Relaxed structures: Zr2Ta2C3

Shear strain was applied to Zr2Ta2C3 between [001] and [010]. The strain is the decrease of the right angle between them, in hundredths of a radian. Indices refer to the conventional cell of the ordered crystal (C2/m). Only the atoms relaxed in the strained cells.

Zr2Ta2C3 (C2/m), relaxed in PBEsol (VASP):
{"group": "C2/m", "cell": {"a": 10.869, "b": 3.235, "c": 5.491, "beta": 104.07}, "sites": [["C", "2a", 0, 0, 0], ["C", "4i", 0.2487, 0.5, 0.2549], ["Ta", "4i", 0.139, 0, 0.3548], ["Zr", "4i", 0.1196, 0.5, 0.86]]}

Zr2Ta2C3 (C2/m), +1.5% shear strain between [001] and [010], relaxed in r2SCAN (VASP):
{"group": "P-1", "cell": {"a": 3.259, "b": 5.528, "c": 5.72, "alpha": 103.71, "beta": 106.34, "gamma": 90.86}, "sites": [["C", "1a", 0, 0, 0], ["C", "2i", 0.251, 0.745, 0.5023], ["Ta", "2i", 0.14, 0.3531, 0.2792], ["Zr", "2i", 0.3823, 0.1424, 0.7619]]}

Zr2Ta2C3 (C2/m), +1.5% shear strain between [001] and [010], relaxed in PBEsol (VASP):
{"group": "P-1", "cell": {"a": 3.235, "b": 5.491, "c": 5.665, "alpha": 103.24, "beta": 106.38, "gamma": 90.86}, "sites": [["C", "1a", 0, 0, 0], ["C", "2i", 0.2512, 0.7451, 0.5027], ["Ta", "2i", 0.1397, 0.3548, 0.2779], ["Zr", "2i", 0.3818, 0.14, 0.7609]]}

Zr2Ta2C3 (C2/m), +3% shear strain between [001] and [010], relaxed in r2SCAN (VASP):
{"group": "P-1", "cell": {"a": 3.259, "b": 5.528, "c": 5.715, "alpha": 103.48, "beta": 106.14, "gamma": 91.72}, "sites": [["C", "1a", 0, 0, 0], ["C", "2i", 0.2509, 0.7449, 0.5024], ["Ta", "2i", 0.1405, 0.3531, 0.2791], ["Zr", "2i", 0.3838, 0.1424, 0.7619]]}

Zr2Ta2C3 (C2/m), +3% shear strain between [001] and [010], relaxed in PBEsol (VASP):
{"group": "P-1", "cell": {"a": 3.236, "b": 5.492, "c": 5.659, "alpha": 103.0, "beta": 106.19, "gamma": 91.72}, "sites": [["C", "1a", 0, 0, 0], ["C", "2i", 0.251, 0.7451, 0.5028], ["Ta", "2i", 0.1405, 0.3548, 0.2779], ["Zr", "2i", 0.3831, 0.1399, 0.7609]]}

Zr2Ta2C3 (C2/m), +4.5% shear strain between [001] and [010], relaxed in r2SCAN (VASP):
{"group": "P-1", "cell": {"a": 3.26, "b": 5.529, "c": 5.709, "alpha": 103.24, "beta": 105.95, "gamma": 92.58}, "sites": [["C", "1a", 0, 0, 0], ["C", "2i", 0.2509, 0.7449, 0.5025], ["Ta", "2i", 0.1409, 0.3532, 0.2791], ["Zr", "2i", 0.3853, 0.1423, 0.7619]]}

Zr2Ta2C3 (C2/m), +4.5% shear strain between [001] and [010], relaxed in PBEsol (VASP):
{"group": "P-1", "cell": {"a": 3.236, "b": 5.492, "c": 5.654, "alpha": 102.76, "beta": 106.0, "gamma": 92.58}, "sites": [["C", "1a", 0, 0, 0], ["C", "2i", 0.2509, 0.745, 0.5029], ["Ta", "2i", 0.1413, 0.3549, 0.2778], ["Zr", "2i", 0.3845, 0.1399, 0.7609]]}
